Orthorhombic Ba2Au3Ge from first principles

The starting structure is a calculated one from the Alexandria database (agm003411607).

Structure relaxed by PBEsol in a DFT program. Relaxed separately: the hybrid HSE06, the machine-learned potential PET-MAD-S 1.6 and r2SCAN.

Computing times, on virtual CPUs of a shared AMD EPYC server
Method | k-points | One run
PBEsol | 8×7×4 | 88 s on 1 CPU
r2SCAN | 8×7×4 | 58 s on 1 CPU
HSE06 | 7×6×3 | 2.3 min on 2 CPUs
PET-MAD-S 1.6 | n/a | under 1 s on 1 CPU
One run is the wall time to compute the 6-atom cell from scratch, at fixed geometry with those k-points, plus any analysis of its bands, orbitals and charges, which differs between methods.

HSE06 tends to make a metal's bands too wide and its moments too large, so a GGA is often nearer to measurement. The density of states is a broadened average over interpolated bands, and can be 20% or more from the value at the Fermi level itself.

The crystal is orthorhombic (Pmm2). Its primitive cell in fractional coordinates:
a, b, c = 4.33, 4.663, 8.011 Å; α, β, γ = 90°, 90°, 90°
Ge 0.5 0.5 0.8125
Ba 0 0 0.0018
Ba 0 0.5 0.4874
Au 0.5 0 0.3327
Au 0.5 0 0.6831
Au 0.5 0.5 0.1373

Property | PBEsol | HSE06 | PET-MAD-S 1.6 | r2SCAN
Formation energy (eV/atom) | −0.650 | −0.658 | −0.784 | −0.744
Volume per atom (Å³) | 26.95 | 28.32 | 28.19 | 28.21
Bulk modulus (GPa) | 52 | n/a | 53 | 51
Density of states at E_F (states/eV per atom) | 0.55 | 0.35 | n/a | 0.51
Shear modulus (GPa) | 19 | n/a | 22 | 19
Debye temperature from elasticity (K) | 155 | n/a | 167 | 156
Highest phonon at Γ (cm⁻¹) | 198 | 191 | 201 | 196

It has no band gap in PBEsol. It has none in HSE06 either.

At 0 K, PBEsol finds no imaginary vibration at the zone centre.